Crystal record: Sn3CSi20 (P3m1)

This crystal was modelled from GeSi5 (P3m1; itself made from Si by substitution) by replacing Ge by Sn, then replacing 25% of the Sn by C in an ordered pattern.

We optimised the atoms and lattice with plane-wave PBE, keeping the symmetry. For comparison we relaxed it with the machine-learned potential MACE-MPA-0.

Computing times, on virtual CPUs of a shared Intel Xeon (Granite Rapids) server
Method | k-points | One run
PBE | 5×5×4 | 3.6 min on 1 CPU
r2SCAN | 5×5×4 | 1.8 min on 1 CPU
MACE-MPA-0 | n/a | under 1 s on 1 CPU
One run is the wall time to compute the 24-atom cell from scratch, at fixed geometry with those k-points, plus any analysis of its bands, orbitals and charges, which differs between methods.

The density of states is a broadened average over interpolated bands, and can be 20% or more from the value at the Fermi level itself. The formation energy's elemental references include diamond-cubic C.

Property | PBE | MACE-MPA-0
Formation energy (eV/atom) | 0.136 | 0.123
Volume per atom (Å³) | 20.93 | 21.12
Bulk modulus (GPa) | n/a | 74
Density of states within 0.4 eV of E_F (states/eV per atom) | 0.09 | n/a

It has no band gap in PBE, and the states at the Fermi level are mainly Si p and Sn p.

At 0 K, MACE-MPA-0 finds no imaginary vibration at the zone centre. In PBE it is unstable against its elements.

data_Sn3CSi20
_symmetry_space_group_name_H-M 'P3m1'
_symmetry_Int_Tables_number 156
_cell_length_a 7.811
_cell_length_b 7.811
_cell_length_c 9.506
_cell_angle_alpha 90
_cell_angle_beta 90
_cell_angle_gamma 120
loop_
_atom_site_label
_atom_site_fract_x
_atom_site_fract_y
_atom_site_fract_z
Si1 0.3206 0.1603 0.2432
Si2 0.3333 0.6667 0.2742
Si3 0 0 0.1277
Si4 0.001 0.5005 0.1864
Si5 0.1599 0.3198 0.5902
Si6 0.6667 0.3333 0.5568
Si7 0.3237 0.1618 0.4912
Si8 0.3333 0.6667 0.5299
Si9 0.1366 0.2731 0.837
Si10 0.6667 0.3333 0.8038
C1 0 0 0.9162
Sn1 0.0027 0.5013 0.9157